Crystal record: SrPbAl2O6 (Fm-3m)

This crystal was built from SrFeO3 (Pm-3m) by replacing Fe by Al, then replacing 50% of the Sr by Pb in an ordered pattern.

Structure relaxed by r2SCAN in our DFT code. Also run on that structure: RPA@r2SCAN (VASP). Relaxed separately: the hybrid HSE06 (our DFT code).

Computing times, on virtual CPUs of a shared AMD EPYC server
Method | k-points | One run
r2SCAN (our DFT code) | 9×9×9 | 31 s on 1 CPU
r2SCAN (VASP) | 9×9×9 | not given
r2SCAN-L (VASP) | 9×9×9 | not given
rSCAN (VASP) | 9×9×9 | not given
HSE06 (our DFT code) | 9×9×9 | 47 s on 8 CPUs
RPA@r2SCAN (VASP) | n/a | not given
One run is the wall time to compute the 10-atom cell from scratch, at fixed geometry with those k-points, plus any analysis of its bands, orbitals and charges, which differs between methods. The RPA's time for a cell covers about twenty starts of its program, on the primitive cell and several k-meshes, which count as one run.

A machine-learned potential finds that this structure, once disturbed, distorts and gains at least 90 meV per atom. The RPA's numerical error is about 5 meV per atom in a crystal with a clear gap and 15 in one without, or at times three times that, so it doesn't resolve smaller differences. HSE06 tends to make a metal's bands too wide and its moments too large, so a GGA is often nearer to measurement. The density of states is a broadened average over interpolated bands, and can be 20% or more from the value at the Fermi level itself.

Formation energy (eV/atom): r2SCAN gives −2.417, HSE06 gives −2.126, RPA@r2SCAN gives −2.440
Volume per atom (Å³): r2SCAN gives 10.76, HSE06 gives 10.57
Bulk modulus (GPa): r2SCAN gives 164, HSE06 gives 174
Density of states within 0.4 eV of E_F (states/eV per atom): r2SCAN gives 0.57, HSE06 gives 0.37

It has no band gap in r2SCAN, and the states at the Fermi level are mainly O p. It has none in HSE06 either.

At 0 K, PBEsol in our DFT code finds it unstable, with imaginary vibration at the zone centre (down to 227i cm⁻¹).

The crystal is cubic (Fm-3m). Its primitive cell in JSON:
{"lattice_angstrom": [[-3.7756, 3.7756, 0.0], [-3.7756, -3.7756, 0.0], [3.7756, 0.0, 3.7756]], "species": ["O", "O", "O", "O", "O", "O", "Al", "Al", "Pb", "Sr"], "fractional": [[0.5, 0.0, 0.5], [0.0, 0.5, 0.5], [0.0, 0.0, 0.5], [0.5, 0.5, 0.5], [0.0, 0.5, 0.0], [0.5, 0.0, 0.0], [0.25, 0.75, 0.5], [0.75, 0.25, 0.5], [0.0, 0.0, 0.0], [0.5, 0.5, 0.0]]}